Relaxed structures: LaFeO3

In LaFeO3, every Fe atom was replaced by Al or Ti. Each began in the structure of LaFeO3, and the atoms and the lattice relaxed within its symmetry.

LaAlO3 (Pm-3m), held on the lattice of LaFeO3, relaxed in PBEsol (VASP):
{"group": "Pm-3m", "cell": {"a": 3.808}, "sites": [["Al", "1b", 0.5, 0.5, 0.5], ["La", "1a", 0, 0, 0], ["O", "3c", 0, 0.5, 0.5]]}
